Relaxed structures: NiCu

Films of NiCu with (11-20) faces were cut to different thicknesses. Each has the bulk's composition, and bare surfaces. Indices refer to the conventional cell of the ordered crystal (R-3m). On the cubic axes of the simpler crystal in which Ni and Cu aren't told apart, (11-20) is of the type {110}. The in-plane lattice was held at the bulk's, and all atoms relaxed.

The (11-20) surface of NiCu (R-3m), 8.8 Å film, spin-polarized, relaxed in PBE (VASP):
14
Lattice="4.3841 0.0007 0 -1.4437 4.1104 0 0 0 20.548" pbc="T T F"
Cu 2.192 0 6.512
Ni -0.722 2.055 6.649
Ni 0 0 7.747
Cu 1.47 2.056 7.702
Cu 2.192 0 9.01
Ni -0.722 2.055 9.036
Ni 0 0 10.274
Cu 1.47 2.056 10.274
Cu 2.192 0 11.538
Ni -0.722 2.055 11.512
Ni 0 0 12.801
Cu 1.47 2.056 12.846
Ni -0.722 2.055 13.899
Cu 2.192 0 14.036
